Relaxed structures: Ba2ScAuS6

In Ba2ScAuS6, every Ba atom was replaced by Ca or Sr. Each began in the structure of Ba2ScAuS6, and the atoms and the lattice relaxed within its symmetry.

Ba2ScAuS6 (Fm-3m), unstable to distortion according to a learned potential, relaxed in BEEF-vdW (VASP):
{"group": "Fm-3m", "cell": {"a": 9.962}, "sites": [["Au", "4a", 0, 0, 0], ["Ba", "8c", 0.25, 0.25, 0.25], ["S", "24e", 0, 0, 0.2472], ["Sc", "4b", 0, 0, 0.5]]}

Ca2ScAuS6 (Fm-3m), unstable to distortion according to a learned potential, relaxed in PBEsol (VASP):
{"group": "Fm-3m", "cell": {"a": 9.593}, "sites": [["Au", "4a", 0, 0, 0], ["Ca", "8c", 0.25, 0.25, 0.25], ["S", "24e", 0, 0, 0.2457], ["Sc", "4b", 0, 0, 0.5]]}

Ca2ScAuS6 (Fm-3m), unstable to distortion according to a learned potential, relaxed in BEEF-vdW (VASP):
{"group": "Fm-3m", "cell": {"a": 9.772}, "sites": [["Au", "4a", 0, 0, 0], ["Ca", "8c", 0.25, 0.25, 0.25], ["S", "24e", 0, 0, 0.2465], ["Sc", "4b", 0, 0, 0.5]]}

Sr2ScAuS6 (Fm-3m), unstable to distortion according to a learned potential, relaxed in PBEsol (VASP):
{"group": "Fm-3m", "cell": {"a": 9.663}, "sites": [["Au", "4a", 0, 0, 0], ["S", "24e", 0, 0, 0.2458], ["Sc", "4b", 0, 0, 0.5], ["Sr", "8c", 0.25, 0.25, 0.25]]}

Sr2ScAuS6 (Fm-3m), unstable to distortion according to a learned potential, relaxed in BEEF-vdW (VASP):
{"group": "Fm-3m", "cell": {"a": 9.866}, "sites": [["Au", "4a", 0, 0, 0], ["S", "24e", 0, 0, 0.2468], ["Sc", "4b", 0, 0, 0.5], ["Sr", "8c", 0.25, 0.25, 0.25]]}

Ca2ScAuS6 (Fm-3m), held on the lattice of Ba2ScAuS6, relaxed in r2SCAN (VASP):
{"group": "Fm-3m", "cell": {"a": 9.857}, "sites": [["Au", "4a", 0, 0, 0], ["Ca", "8c", 0.25, 0.25, 0.25], ["S", "24e", 0, 0, 0.2447], ["Sc", "4b", 0, 0, 0.5]]}

Ca2ScAuS6 (Fm-3m), held on the lattice of Ba2ScAuS6, relaxed in PBEsol (VASP):
{"group": "Fm-3m", "cell": {"a": 9.741}, "sites": [["Au", "4a", 0, 0, 0], ["Ca", "8c", 0.25, 0.25, 0.25], ["S", "24e", 0, 0, 0.2454], ["Sc", "4b", 0, 0, 0.5]]}

Ca2ScAuS6 (Fm-3m), held on the lattice of Ba2ScAuS6, relaxed in BEEF-vdW (VASP):
{"group": "Fm-3m", "cell": {"a": 9.962}, "sites": [["Au", "4a", 0, 0, 0], ["Ca", "8c", 0.25, 0.25, 0.25], ["S", "24e", 0, 0, 0.2466], ["Sc", "4b", 0, 0, 0.5]]}
